Relaxed structures: Sn

Films of Sn with (001) faces were cut to different thicknesses. Hydrogen caps every broken bond. The in-plane lattice was held at the bulk's, and all atoms relaxed.

The (001) surface of Sn (Fd-3m), 4.9 Å film, hydrogen-capped, relaxed in PBEsol (VASP):
7
Lattice="4.6225 0 0 0 4.6225 0 0 0 18.2905" pbc="T T F"
H 2.311 0.92 6.546
H 2.311 3.703 6.546
Sn 2.311 2.311 7.564
Sn 0 2.311 9.145
Sn 0 0 10.726
H 1.391 0 11.744
H 3.231 0 11.744

The (001) surface of Sn (Fd-3m), 8.2 Å film, hydrogen-capped, relaxed in PBEsol (VASP):
9
Lattice="4.6225 0 0 0 4.6225 0 0 0 21.5603" pbc="T T F"
H 2.311 0.917 6.553
H 2.311 3.706 6.553
Sn 2.311 2.311 7.572
Sn 0 2.311 9.164
Sn 0 0 10.78
Sn 2.311 0 12.397
Sn 2.311 2.311 13.988
H 0.917 2.311 15.007
H 3.706 2.311 15.007
